Relaxed structures: Mg2Cd3S3Se2

In Mg2Cd3S3Se2, one S atom in 9 (site 2 of 3) was replaced by N, Cl or As. All runs used one cell of 30 atoms, in which the atoms and the lattice relaxed.

Mg2Cd3S3Se2 (Imm2), relaxed in r2SCAN:
{"group": "Imm2", "cell": {"a": 4.177, "b": 4.185, "c": 29.278}, "sites": [["Cd", "2a", 0, 0, 0.4017], ["Cd", "2a", 0, 0, 0.6024], ["Cd", "2a", 0, 0, 0.7918], ["Mg", "2a", 0, 0, 0.0073], ["Mg", "2a", 0, 0, 0.197], ["S", "2b", 0, 0.5, 0.1524], ["S", "2b", 0, 0.5, 0.5523], ["S", "2b", 0, 0.5, 0.7417], ["Se", "2b", 0, 0.5, 0.3467], ["Se", "2b", 0, 0.5, 0.9568]]}

N substituting for S (site 2 of 3) in Mg2Cd3S3Se2 (Imm2), 1 in 9, relaxed in r2SCAN:
30
Lattice="4.134 4.127 0 8.2781 -4.1371 0 2.067 2.0635 -14.4891" pbc="T T T"
Mg 6.179 2.049 -14.173
Mg 2.093 2.075 -14.173
Mg 10.342 2.057 -14.156
S 12.432 1.991 -12.891
S 8.251 2.122 -12.891
S 4.136 2.062 -12.843
Cd 8.275 -0.007 -11.501
Cd 4.408 4.107 -11.242
Cd 7.997 4.144 -11.242
S 10.379 -0.077 -10.087
S 6.17 0.063 -10.087
N 6.203 4.125 -10.008
Mg 2.075 1.782 -9.024
Mg 6.197 2.341 -9.024
Mg 10.342 2.057 -8.868
S 8.307 -2.104 -7.581
S 4.136 2.062 -7.613
S 8.242 2.091 -7.581
Cd 8.275 -0.007 -6.179
Cd 4.168 0.028 -6.128
Cd 4.103 4.095 -6.128
Se 2.069 -0.002 -4.489
Se 6.23 -0.005 -4.479
Se 10.319 -0.009 -4.479
Cd 6.208 -2.07 -2.846
Cd 2.064 2.059 -2.844
Cd 6.208 2.064 -2.844
Se 8.271 -2.063 -1.222
Se 8.278 2.05 -1.222
Se 4.136 2.062 -1.226

N substituting for S (site 2 of 3) in Mg2Cd3S3Se2 (Imm2), 1 in 9, relaxed in PBEsol:
30
Lattice="4.1148 4.1064 0 8.2394 -4.1161 0 2.0574 2.0532 -14.3599" pbc="T T T"
Mg 6.149 2.036 -14.042
Mg 10.294 2.047 -14.026
Mg 2.084 2.067 -14.042
S 12.373 1.981 -12.759
S 8.214 2.113 -12.759
S 4.116 2.052 -12.71
Cd 8.236 -0.006 -11.392
Cd 4.386 4.087 -11.142
Cd 7.961 4.122 -11.142
S 10.334 -0.076 -10.005
S 6.139 0.063 -10.005
N 6.174 4.105 -9.934
Mg 2.067 1.773 -8.948
Mg 6.166 2.33 -8.948
Mg 10.294 2.047 -8.783
S 8.273 -2.088 -7.497
S 4.116 2.052 -7.53
S 8.199 2.075 -7.497
Cd 4.146 0.026 -6.073
Cd 8.236 -0.006 -6.114
Cd 4.086 4.077 -6.073
Se 2.059 -0.002 -4.453
Se 6.198 -0.004 -4.442
Se 10.274 -0.009 -4.442
Cd 6.179 -2.06 -2.83
Cd 2.057 2.048 -2.829
Cd 6.176 2.055 -2.829
Se 8.234 -2.052 -1.23
Se 8.238 2.039 -1.23
Se 4.116 2.052 -1.23

Cl substituting for S (site 2 of 3) in Mg2Cd3S3Se2 (Imm2), 1 in 9, relaxed in r2SCAN:
30
Lattice="4.203 4.2329 0 8.4041 -4.2309 0 2.1015 2.1164 -14.6979" pbc="T T T"
Mg 2.094 2.101 -14.535
Mg 6.312 2.133 -14.535
Mg 10.506 2.118 -14.53
S 4.203 2.117 -13.191
S 8.401 2.079 -13.182
S 12.611 2.157 -13.182
Cd 12.393 0.024 -11.853
Cd 8.62 4.211 -11.853
Cd 8.405 0.001 -11.672
S 6.311 0 -10.177
S 10.498 0.003 -10.177
Cl 6.304 4.233 -10.118
Mg 10.506 2.118 -8.871
Mg 10.504 -2.032 -8.802
Mg 6.306 2.034 -8.802
S 8.403 -2.127 -7.581
S 4.203 2.117 -7.576
S 8.407 2.13 -7.581
Cd 4.204 -0.004 -6.082
Cd 8.405 0.001 -6.107
Cd 12.605 0.006 -6.082
Se 2.101 0 -4.496
Se 6.311 -0.003 -4.498
Se 10.498 0.005 -4.498
Cd 6.303 -2.115 -2.893
Cd 10.498 -2.112 -2.906
Cd 6.312 2.115 -2.906
Se 8.408 -2.119 -1.27
Se 4.203 2.117 -1.292
Se 8.401 2.122 -1.27

Cl substituting for S (site 2 of 3) in Mg2Cd3S3Se2 (Imm2), 1 in 9, relaxed in PBEsol:
30
Lattice="4.1886 4.2106 0 8.3733 -4.2068 0 2.0943 2.1053 -14.5522" pbc="T T T"
Mg 2.087 2.087 -14.39
Mg 6.289 2.124 -14.39
Mg 10.469 2.108 -14.38
S 4.188 2.106 -13.044
S 8.369 2.069 -13.034
S 12.568 2.146 -13.034
Cd 12.337 0.026 -11.735
Cd 8.601 4.19 -11.735
Cd 8.375 0.003 -11.55
S 6.293 0.003 -10.082
S 10.456 0.002 -10.082
Cl 6.282 4.211 -10.057
Mg 10.469 2.108 -8.775
Mg 10.464 -2.031 -8.714
Mg 6.285 2.036 -8.714
S 8.372 -2.117 -7.486
S 4.188 2.106 -7.484
S 8.377 2.122 -7.486
Cd 4.192 0 -6.016
Cd 8.375 0.003 -6.046
Cd 12.557 0.005 -6.016
Se 2.094 0.001 -4.455
Se 6.291 -0.002 -4.455
Se 10.458 0.007 -4.455
Cd 6.28 -2.103 -2.871
Cd 10.457 -2.1 -2.886
Cd 6.292 2.105 -2.886
Se 8.377 -2.106 -1.276
Se 4.188 2.106 -1.303
Se 8.372 2.112 -1.276

As substituting for S (site 2 of 3) in Mg2Cd3S3Se2 (Imm2), 1 in 9, spin-polarized, relaxed in r2SCAN:
30
Lattice="4.223 4.2346 0 8.4472 -4.2358 0 2.1115 2.1173 -14.4727" pbc="T T T"
Mg 2.117 2.1 -14.26
Mg 6.329 2.135 -14.26
Mg 10.558 2.117 -14.29
S 4.223 2.117 -12.96
S 8.453 2.133 -12.994
S 12.663 2.1 -12.994
Cd 8.447 -0.001 -11.595
Cd 12.569 0.002 -11.479
Cd 8.547 4.231 -11.479
S 6.415 -0.086 -10.072
S 10.479 0.084 -10.072
As 6.335 4.234 -10.09
Mg 10.55 -1.97 -8.78
Mg 6.344 1.969 -8.78
Mg 10.558 2.117 -8.717
S 4.223 2.117 -7.48
S 8.459 -2.114 -7.446
S 8.435 2.113 -7.446
Cd 4.197 0.007 -6.022
Cd 8.447 -0.001 -5.993
Cd 4.249 4.227 -6.022
Se 2.112 0 -4.413
Se 6.319 -0.001 -4.434
Se 10.574 0 -4.434
Cd 6.335 -2.118 -2.846
Cd 10.554 -2.11 -2.84
Cd 6.34 2.108 -2.84
Se 4.223 2.117 -1.259
Se 8.444 -2.131 -1.249
Se 8.45 2.129 -1.249

As substituting for S (site 2 of 3) in Mg2Cd3S3Se2 (Imm2), 1 in 9, spin-polarized, relaxed in PBEsol:
30
Lattice="4.2027 4.2094 0 8.4125 -4.2163 0 2.1014 2.1047 -14.3436" pbc="T T T"
Mg 10.512 2.1 -14.161
Mg 2.108 2.087 -14.127
Mg 6.3 2.12 -14.127
S 8.416 2.116 -12.868
S 12.607 2.084 -12.868
S 4.204 2.104 -12.828
Cd 8.41 -0.005 -11.491
Cd 12.531 -0.002 -11.373
Cd 8.492 4.202 -11.373
S 6.383 -0.088 -10.002
S 10.438 0.079 -10.002
As 6.305 4.208 -9.994
Mg 10.507 -1.967 -8.699
Mg 6.313 1.958 -8.699
Mg 10.512 2.1 -8.64
S 8.421 -2.104 -7.363
S 4.204 2.104 -7.393
S 8.399 2.095 -7.363
Cd 4.178 0.003 -5.967
Cd 4.229 4.204 -5.967
Cd 8.41 -0.005 -5.935
Se 2.103 -0.001 -4.376
Se 6.291 -0.005 -4.398
Se 10.529 -0.004 -4.398
Cd 6.309 -2.109 -2.829
Cd 10.509 -2.102 -2.824
Cd 6.311 2.092 -2.824
Se 8.408 -2.124 -1.258
Se 4.204 2.104 -1.266
Se 8.412 2.115 -1.258
